Tetragonal Sr2MgZnBi4 from first principles

The starting structure is a calculated one from the Open Quantum Materials Database.

Method
r2SCAN: meta-GGA DFT (our DFT code), gave the structure
HSE06: hybrid DFT (our DFT code), at the r2SCAN geometry
PBEsol: plane-wave DFT (our DFT code), relaxed for itself
SevenNet-0: machine-learned potential, relaxed for itself

Computing times, on virtual CPUs of a shared AMD EPYC server
Method | k-points | One run
r2SCAN (our DFT code) | 6×6×6 | 85 s on 1 CPU
r2SCAN (VASP) | 6×6×6 | not given
PBEsol (our DFT code) | 6×6×6 | 66 s on 1 CPU
r2SCAN+SOC (our DFT code) | 6×6×6 | 1.8 min on 2 CPUs
HSE06 (our DFT code) | 4×4×4 | 1.9 min on 2 CPUs
HISS (our DFT code) | 4×4×4 | 2 min on 2 CPUs
SevenNet-0 | n/a | under 1 s on 1 CPU
One run is the wall time to compute the 8-atom cell from scratch, at fixed geometry with those k-points, plus any analysis of its bands, orbitals and charges, which differs between methods. Semilocal runs correct the energies, forces and stresses of HSE06 (our DFT code) and HISS (our DFT code) for a coarse k-mesh, and a single run's time leaves them out.

Spin-orbit coupling is left out of the properties listed below, though the crystal holds Bi. The HSE06 k-mesh is coarse, which can put its gap about 0.1 eV off. A review of the runs doubts the band gap from HSE06 (our DFT code) and HISS (our DFT code), as the k-points may have missed a band edge, or a crossing of bands.

Structure
data_Sr2MgZnBi4
_symmetry_space_group_name_H-M 'I-4m2'
_symmetry_Int_Tables_number 119
_cell_length_a 4.572
_cell_length_b 4.572
_cell_length_c 23.73
_cell_angle_alpha 90
_cell_angle_beta 90
_cell_angle_gamma 90
loop_
_atom_site_label
_atom_site_fract_x
_atom_site_fract_y
_atom_site_fract_z
Mg1 0 0.5 0.25
Zn1 0.5 0 0.25
Sr1 0 0 0.1127
Bi1 0 0 0.3262
Bi2 0.5 0 0.0009

Properties
Property | r2SCAN | HSE06 | PBEsol | SevenNet-0
Band gap (eV) | 0.00 | 0.14 | 0.00 | n/a
Formation energy (eV/atom) | −0.636 | n/a | −0.545 | −0.517
Volume per atom (Å³) | 31.00 | n/a | 29.56 | 31.66
Bulk modulus (GPa) | n/a | n/a | 36 | 25
Shear modulus (GPa) | n/a | n/a | 24 | 10
Debye temperature from elasticity (K) | n/a | n/a | 189 | 124
Highest TO phonon at Γ (cm⁻¹) | n/a | n/a | 250 | 203

It has no band gap in r2SCAN.

Stability
At 0 K, PBEsol finds no imaginary vibration at the zone centre, though SevenNet-0 finds a vibration that is very soft or unstable.